Computed properties of Pt3Ir5Si8 (Cm)

Pt3Ir5Si8 was derived from Pt3Ni5Si8 (Cm; itself made from NiSi by substitution) by replacing Ni by Ir.

Structure relaxed by PBE in a DFT program. Relaxed separately: the machine-learned potential PET-OMat-S.

Computing times, on virtual CPUs of a shared Intel Xeon (Granite Rapids) server
Method | k-points | One run
PBE | 5×5×6 | 3.9 min on 2 CPUs
r2SCAN | 5×5×6 | 9.6 min on 1 CPU
PET-OMat-S | n/a | under 1 s on 1 CPU
One run is the wall time to compute the 16-atom cell from scratch, at fixed geometry with those k-points, plus any analysis of its bands, orbitals and charges, which differs between methods.

The density of states is a broadened average over interpolated bands, and can be 20% or more from the value at the Fermi level itself.

The crystal is monoclinic (Cm). Its primitive cell in fractional coordinates:
a, b, c = 7.077, 7.077, 5.497 Å; α, β, γ = 90.4°, 90.4°, 59.41°
Si 0.3395 0.8306 0.8107
Si 0.6614 0.6614 0.19
Si 0.1677 0.6583 0.3289
Si 0.8353 0.8353 0.6596
Si 0.8306 0.3395 0.8107
Si 0.1633 0.1633 0.1892
Si 0.6583 0.1677 0.3289
Si 0.3421 0.3421 0.678
Ir 0.5264 0.5264 0.5004
Ir 0.466 0.9858 0.504
Ir 0.4773 0.4773 0.0007
Ir 0.0213 0.0213 0.4942
Ir 0.9858 0.466 0.504
Pt 0.5274 0.0205 0.004
Pt 0.9773 0.9773 0.9929
Pt 0.0205 0.5274 0.004

Property | PBE | PET-OMat-S
Formation energy (eV/atom) | −0.729 | −0.725
Volume per atom (Å³) | 14.81 | 14.85
Bulk modulus (GPa) | n/a | 197
Density of states within 0.4 eV of E_F (states/eV per atom) | 0.18 | n/a

It has no band gap in PBE.

At 0 K, PET-OMat-S finds no imaginary vibration in a supercell of 32 atoms.